Relaxed structures: VRuFe2

In VRuFe2, every V atom was replaced by Ti, Cr, Mo or Ta. Each began in the structure of VRuFe2, and the atoms and the lattice relaxed within its symmetry.

VRuFe2 (P4/mmm), spin-polarized, relaxed in LDA (Quantum ESPRESSO) (doubtful):
{"group": "P4/mmm", "cell": {"a": 3.555, "c": 3.569}, "sites": [["Fe", "2e", 0, 0.5, 0.5], ["Ru", "1c", 0.5, 0.5, 0], ["V", "1a", 0, 0, 0]]}

VRuFe2 (P4/mmm), spin-polarized, relaxed in MS1 (VASP) (doubtful):
{"group": "P4/mmm", "cell": {"a": 3.58, "c": 3.769}, "sites": [["Fe", "2e", 0, 0.5, 0.5], ["Ru", "1c", 0.5, 0.5, 0], ["V", "1a", 0, 0, 0]]}

VRuFe2 (P4/mmm), spin-polarized, relaxed in revTPSS (VASP) (doubtful):
{"group": "P4/mmm", "cell": {"a": 3.578, "c": 3.701}, "sites": [["Fe", "2e", 0, 0.5, 0.5], ["Ru", "1c", 0.5, 0.5, 0], ["V", "1a", 0, 0, 0]]}

TiRuFe2 (P4/mmm), spin-polarized, not the ground state, unstable to distortion according to a learned potential, relaxed in revTPSS (VASP) (doubtful):
{"group": "P4/mmm", "cell": {"a": 3.546, "c": 4.12}, "sites": [["Fe", "2e", 0, 0.5, 0.5], ["Ru", "1c", 0.5, 0.5, 0], ["Ti", "1a", 0, 0, 0]]}

CrRuFe2 (P4/mmm), spin-polarized, relaxed in revTPSS (VASP) (doubtful):
{"group": "P4/mmm", "cell": {"a": 3.566, "c": 3.656}, "sites": [["Cr", "1a", 0, 0, 0], ["Fe", "2e", 0, 0.5, 0.5], ["Ru", "1c", 0.5, 0.5, 0]]}

MoRuFe2 (P4/mmm), spin-polarized, not the ground state, relaxed in revTPSS (VASP) (doubtful):
{"group": "P4/mmm", "cell": {"a": 3.668, "c": 3.688}, "sites": [["Fe", "2e", 0, 0.5, 0.5], ["Mo", "1a", 0, 0, 0], ["Ru", "1c", 0.5, 0.5, 0]]}

TaRuFe2 (P4/mmm), spin-polarized, relaxed in LDA (Quantum ESPRESSO) (doubtful):
{"group": "P4/mmm", "cell": {"a": 3.692, "c": 3.646}, "sites": [["Fe", "2e", 0, 0.5, 0.5], ["Ru", "1c", 0.5, 0.5, 0], ["Ta", "1a", 0, 0, 0]]}

TaRuFe2 (P4/mmm), spin-polarized, relaxed in MS1 (VASP):
{"group": "P4/mmm", "cell": {"a": 3.702, "c": 3.843}, "sites": [["Fe", "2e", 0, 0.5, 0.5], ["Ru", "1c", 0.5, 0.5, 0], ["Ta", "1a", 0, 0, 0]]}

TaRuFe2 (P4/mmm), spin-polarized, relaxed in revTPSS (VASP):
{"group": "P4/mmm", "cell": {"a": 3.705, "c": 3.783}, "sites": [["Fe", "2e", 0, 0.5, 0.5], ["Ru", "1c", 0.5, 0.5, 0], ["Ta", "1a", 0, 0, 0]]}

TiRuFe2 (P4/mmm), held on the lattice of VRuFe2, spin-polarized, relaxed in PBEsol (VASP):
{"group": "P4/mmm", "cell": {"a": 3.575, "c": 3.654}, "sites": [["Fe", "2e", 0, 0.5, 0.5], ["Ru", "1c", 0.5, 0.5, 0], ["Ti", "1a", 0, 0, 0]]}

TiRuFe2 (P4/mmm), held on the lattice of VRuFe2, spin-polarized, relaxed in revTPSS (VASP):
{"group": "P4/mmm", "cell": {"a": 3.578, "c": 3.7}, "sites": [["Fe", "2e", 0, 0.5, 0.5], ["Ru", "1c", 0.5, 0.5, 0], ["Ti", "1a", 0, 0, 0]]}
